Relaxed structures: Ba3Al2Si2

One point defect at a time was put into Ba3Al2Si2: Al vacancy; Si vacancy; Al-on-Si antisite. The perfect cell has 35 atoms. Its lattice was held, and the atoms relaxed.

A neutral Al vacancy in Ba3Al2Si2 (Immm), 35-atom cell, relaxed in PBEsol (GPAW):
34
Lattice="8.5387 -5.0191 0 4.2694 10.0382 0 6.404 2.5095 9.9449" pbc="T T T"
Ba 10.745 2.377 0.071
Ba 2.159 2.642 0.05
Ba 6.332 2.642 0.071
Ba 6.38 7.396 0.05
Al 4.22 -0.007 1.3
Al 12.857 5.026 1.3
Al 8.451 0.015 1.353
Al 8.626 5.004 1.353
Si 6.324 0.033 2.65
Si 10.49 -0.004 2.748
Si 6.588 5.023 2.748
Si 10.753 4.986 2.65
Si 6.404 10.038 2.674
Ba 12.829 2.326 3.573
Ba 4.249 2.693 3.573
Ba 8.506 -2.524 3.713
Ba 8.539 2.51 3.731
Ba 8.572 7.544 3.713
Ba 10.651 4.932 6.191
Ba 14.943 5.019 6.217
Ba 10.696 10.125 6.191
Ba 10.662 0.008 6.281
Ba 6.415 5.011 6.281
Si 12.835 -2.525 7.28
Si 8.539 2.51 7.308
Si 12.781 2.525 7.28
Si 8.468 7.542 7.254
Si 12.879 7.515 7.254
Al 10.673 7.529 8.389
Al 6.424 2.473 8.665
Al 10.653 2.546 8.665
Al 14.89 2.58 8.66
Al 14.996 7.458 8.66
Ba 12.808 0 9.919

A neutral Si vacancy in Ba3Al2Si2 (Immm), 35-atom cell, relaxed in PBEsol (GPAW):
34
Lattice="8.5387 -5.0191 0 4.2694 10.0382 0 6.404 2.5095 9.9449" pbc="T T T"
Ba 6.397 -2.505 0.008
Ba 2.142 2.505 0.008
Ba 10.673 2.51 0.003
Al 4.269 0 1.294
Al 8.529 -0.003 1.316
Al 4.222 5.019 1.306
Al 8.586 5.019 1.306
Al 12.818 5.022 1.316
Si 6.393 0.028 2.67
Si 10.645 0.008 2.696
Si 10.702 5.011 2.696
Si 6.415 10.01 2.67
Ba 8.539 -2.51 3.712
Ba 4.193 2.462 3.686
Ba 8.578 2.474 3.691
Ba 12.769 2.545 3.691
Ba 8.615 7.577 3.686
Ba 14.938 4.993 6.249
Ba 10.678 10.064 6.249
Ba 10.661 -0.003 6.253
Ba 6.404 5.019 6.269
Ba 10.686 5.022 6.253
Si 12.816 -2.489 7.257
Si 8.537 2.524 7.278
Si 12.81 2.495 7.278
Si 8.531 7.508 7.257
Si 12.808 7.529 7.271
Al 6.403 2.54 8.644
Al 10.673 2.51 8.636
Al 14.944 2.479 8.644
Al 10.672 7.537 8.618
Al 14.945 7.52 8.618
Ba 12.813 5.028 9.936
Ba 12.803 10.029 9.936

A neutral Al-on-Si antisite in Ba3Al2Si2 (Immm), 35-atom cell, relaxed in PBEsol (GPAW):
35
Lattice="8.5387 -5.0191 0 4.2694 10.0382 0 6.404 2.5095 9.9449" pbc="T T T"
Ba 10.673 2.51 0.013
Al 4.269 0 1.297
Al 8.516 -0.007 1.306
Al 4.208 5.015 1.291
Al 8.6 5.023 1.291
Al 12.831 5.026 1.306
Si 6.396 0.013 2.653
Si 10.63 -0.011 2.656
Al 6.404 5.019 2.694
Si 10.716 5.03 2.656
Si 6.412 10.025 2.653
Ba 8.539 -2.51 3.706
Ba 4.222 2.483 3.706
Ba 8.575 2.487 3.719
Ba 12.772 2.532 3.719
Ba 8.586 7.556 3.706
Ba 10.697 -0.005 6.245
Ba 10.65 5.024 6.245
Ba 14.938 5.013 6.237
Ba 10.678 10.044 6.237
Ba 6.404 5.019 6.322
Si 12.823 -2.53 7.263
Si 8.548 2.484 7.293
Si 12.799 2.535 7.293
Si 8.524 7.549 7.263
Si 12.808 7.529 7.287
Al 6.408 2.484 8.643
Al 10.673 2.51 8.646
Al 14.939 2.535 8.643
Al 10.649 7.544 8.623
Al 14.967 7.513 8.623
Ba 12.812 -0.006 9.938
Ba 8.535 5.025 9.938
Ba 12.802 5.027 9.92
Ba 12.814 10.031 9.92
